Crystal record: PdCo3Si8 (Cmmm)

This crystal was derived from RuCo3Si8 (Cmmm; itself made from CoSi2 by substitution) by replacing Ru by Pd.

How was it computed?
The DFT code relaxed the cell in LDA, with the DFT code's soft PAW datasets, plane waves to 420 eV, Gaussian smearing of 0.1 eV. A copy was also relaxed with the machine-learned potential SevenNet-0.

Computing times, on virtual CPUs of a shared Intel Xeon (Granite Rapids) server
Method | k-points | One run
LDA | 5×5×9 | 88 s on 1 CPU
r2SCAN+rVV10 | 5×5×9 | 3.8 min on 2 CPUs
SevenNet-0 | n/a | under 1 s on 1 CPU
One run is the wall time to compute the 12-atom cell from scratch, at fixed geometry with those k-points, plus any analysis of its bands, orbitals and charges, which differs between methods.

The density of states is a broadened average over interpolated bands, and can be 20% or more from the value at the Fermi level itself. The properties listed below are for a state with no moment on Co.

What does the calculation predict?
Formation energy (eV/atom): LDA gives −0.550, SevenNet-0 gives −0.425
Volume per atom (Å³): LDA gives 12.90, SevenNet-0 gives 13.69
Bulk modulus (GPa): SevenNet-0 gives 150
Density of states within 0.4 eV of E_F (states/eV per atom): LDA gives 0.27

It has no band gap in LDA, and the states at the Fermi level are mainly Si p and Co d.

What is known of its stability?
At 0 K, SevenNet-0 finds it unstable, with imaginary vibration at the zone centre (down to 32i cm⁻¹).

Where are the atoms?
Orthorhombic, Cmmm (No. 65), with a = 7.569 Å, b = 10.875 Å, c = 3.761 Å
Si 4i (0, 0.3770, 0), 4i (0, 0.1401, 0), 8q (0.263, 0.1303, 1/2)
Co 4e (1/4, 1/4, 0), 2c (0, 1/2, 1/2)
Pd 2d (0, 0, 1/2)